Magnetic moments of Ca2NiAsO6 (I4/m)

The starting structure is that of Sr2MnSbO6 (I4/m), with Mn replaced by Ni, Sr replaced by Ca, and Sb replaced by As.

Method
VASP relaxed the atoms and the lattice in PBE+U, with PBE PAW potentials (O, Ca_pv, Ni_pv, As), a 520 eV cutoff, Gaussian smearing of 0.05 eV, U = 6.2 eV on Ni d and 6×6×6 k-points along the computed cell's own vectors. r2SCAN was run once at that geometry, with no U, from the same starting spins. The spins are collinear and spin–orbit coupling is left out, so no moment has an orbital part. An atom's moment is the part within a sphere round it, so the atoms' moments needn't add up to the cell's. In a test, such moments on V to Ni lay typically 0.2 to 0.4 μB from measured ordered moments. In a test, a search of spin orders like the one below ended with antiparallel spins for three in four known antiferromagnets, and with parallel ones for seven in eight ferromagnets.

Computing times, on virtual CPUs of a shared Intel Xeon server
Method | k-points | Work | Runs | Total CPU time
PBE+U (VASP) | 6×6×6 | 1 cell of 10 atoms, relaxed | 14 | 12 h
r2SCAN (VASP) | 6×6×6 | 1 cell of 10 atoms, fixed geometry | 1 | 18 min
A total includes any relaxation, mostly from another method's geometry, and further runs for band edges, spin states, other properties or references, whose cells and meshes can differ.

A machine-learned potential finds that the relaxed structure, once disturbed, distorts and gains about 17 meV per atom or more. In a metal, r2SCAN tends to overstate moments. The PBE+U formation energy is against the pure elements, each relaxed by the same method but with no U on Ni. It includes the fitted corrections of Wang et al. (2021) that the Materials Project uses: −0.687 eV for each O and −2.541 eV for each Ni. In a test on known compounds, such values lay typically 0.05 eV per atom from measured enthalpies, and over 0.18 in one case of ten. It doesn't show whether the crystal is stable against other compounds.

Structure
The crystal is tetragonal, I4/m (No. 87), with a = 5.311 Å, c = 7.917 Å. These and the sites are of the conventional cell, and the computed one has 10 atoms.

Element | Site | Position | Spin moment in PBE+U (μB) | Spin moment in r2SCAN (μB)
O | 4e | 0, 0, 0.2359 | −0.05 | 0.02
O | 8h | 0.3038, 0.1685, 0 | −0.13 | −0.08
Ca | 4d | 0, 1/2, 1/4 | 0.00 | 0.00
Ni | 2b | 0, 0, 1/2 | 1.73 | 1.30
As | 2a | 0, 0, 0 | 0.05 | 0.05

Results
Property | Method and value
Net spin moment of the 10-atom cell | PBE+U gives 1.02 μB, r2SCAN gives 1.07 μB
Formation energy | PBE+U gives −2.234 eV/atom
Volume | PBE+U gives 11.16 Å³ per atom

In PBE+U the state given has parallel spins, and no gap or one of under 0.1 eV. Its spins started with sizes of 3 μB on Ni. The crystal was first relaxed from a start with parallel spins, and two other patterns of signs were then tried at that geometry. The first state is the one given. The nearest other had antiparallel spins that cancel, and lay 13 meV per atom of Ni above it. An order that wasn't tried may lie lower. The relaxation kept the symmetry of the atoms and their starting spins. Any distortions of under 0.02 Å were then averaged out.